Tetragonal SrRuNiSi2 from first principles

The starting structure is a calculated one from the Alexandria database (agm005018193).

r2SCAN: meta-GGA DFT (our DFT code), gave the structure
HSE06: hybrid DFT (our DFT code), at the r2SCAN geometry
PBEsol: plane-wave DFT (our DFT code), relaxed for itself
HISS+SOC: hybrid DFT (our DFT code), at the r2SCAN geometry

Computing times, on virtual CPUs of a shared AMD EPYC server
Method | k-points | One run
r2SCAN (our DFT code) | 9×9×9 | 46 s on 1 CPU
r2SCAN (VASP) | 9×9×9 | not given
PBEsol (our DFT code) | 9×9×9 | 28 s on 1 CPU
v2-sregTM (VASP) | 9×9×9 | not given
r2SCAN (our DFT code, second run) | 9×9×9 | 27 s on 1 CPU
HSE06 (our DFT code) | 9×9×9 | 78 s on 6 CPUs
HISS+SOC (our DFT code) | 9×9×9 | 6.2 min on 16 CPUs
One run is the wall time to compute the 5-atom cell from scratch, at fixed geometry with those k-points, plus any analysis of its bands, orbitals and charges, which differs between methods.

The properties listed below are for a state with no moment on Ni. HSE06 tends to make a metal's bands too wide and its moments too large, so a GGA is often nearer to measurement. HISS+SOC tends to make a metal's bands too wide and its moments too large, so a GGA is often nearer to measurement. HISS is a doubly range-separated hybrid on PBE, with exact exchange only at middle range. The density of states is a broadened average over interpolated bands, and can be 20% or more from the value at the Fermi level itself.

{"space_group": "I-4m2 (No. 119)", "abc_angstrom": [4.018, 4.018, 10.831], "angles": [90, 90, 90], "sites": [["Si", "4e", 0, 0, 0.3599], ["Ni", "2d", 0.5, 0, 0.25], ["Sr", "2a", 0, 0, 0], ["Ru", "2c", 0, 0.5, 0.25]]}

Property | Method and value
Formation energy (eV/atom) | r2SCAN gives −0.656, PBEsol gives −0.647
Volume per atom (Å³) | r2SCAN gives 17.48, PBEsol gives 16.83
Bulk modulus (GPa) | PBEsol gives 98
Density of states at E_F (states/eV per atom) | r2SCAN gives 0.34, HSE06 gives 0.23, PBEsol gives 0.39, HISS+SOC gives 0.21
Shear modulus (GPa) | PBEsol gives 71
Debye temperature from elasticity (K) | PBEsol gives 442
Highest phonon at Γ (cm⁻¹) | PBEsol gives 401

It has no band gap in r2SCAN. It has none in HSE06 or HISS+SOC either. The machine-learned potential MACE-MPA-0 disagrees on the bulk modulus, giving 70 GPa.

At 0 K, PBEsol finds no imaginary vibration at the zone centre.